Computed properties of CoRuCu (I4mm)

This crystal was modelled from CoNiCu (I4mm; itself made from Ni by substitution) by replacing Ni by Ru.

Method
PBE: plane-wave DFT (VASP), gave the structure
MACE-MPA-0: machine-learned potential, relaxed for itself
LAK: meta-GGA DFT (VASP), at the PBE geometry

Computing times, on virtual CPUs of a shared server
Method | k-points | One run
PBE (VASP) | 15×15×15 | 4.1 min on 2 CPUs
LAK (VASP) | 15×15×15 | 15 min on 2 CPUs
MACE-MPA-0 | n/a | under 1 s on 1 CPU
One run is the wall time to compute the 3-atom cell from scratch, at fixed geometry with those k-points, plus any analysis of its bands, orbitals and charges, which differs between methods.

The plasma energy is the unscreened one, from the bands' slopes on the Fermi surface, which was sampled on a fine grid of its own, and not on the k-mesh. It is not the plasmon's energy, which is shifted by transitions between bands. Among metals that have been measured, Drude fits to optical data mostly come within 10% of such values for simple and noble metals. They are up to about 40% lower for transition metals and their compounds, and lower still for strongly correlated ones. The mean over directions is a root mean square. Bulk CoRuCu was computed with parallel spins. At its relaxed geometry under PBE, the lower of two antiparallel starts ends within 15 meV per magnetic atom, so the true order is left open.

Properties
Formation energy (eV/atom): PBE gives 0.218, MACE-MPA-0 gives 0.216
Spin moment per atom (μB): PBE gives 0.17, LAK gives 0.92
Volume per atom (Å³): PBE gives 12.25, MACE-MPA-0 gives 12.26
Drude plasma energy (mean over directions), in eV: PBE gives 5.16

It has no band gap in PBE, and the states at the Fermi level are mainly Co d and Ru d.

Stability
At 0 K, MACE-MPA-0 finds no imaginary vibration in a supercell of 48 atoms. In PBE it is unstable against its elements.

Structure
Tetragonal, I4mm (No. 107), with a = 2.617 Å, c = 10.733 Å
Co 2a (0, 0, 0.6708)
Ru 2a (0, 0, 0.3236)
Cu 2a (0, 0, 0.0056)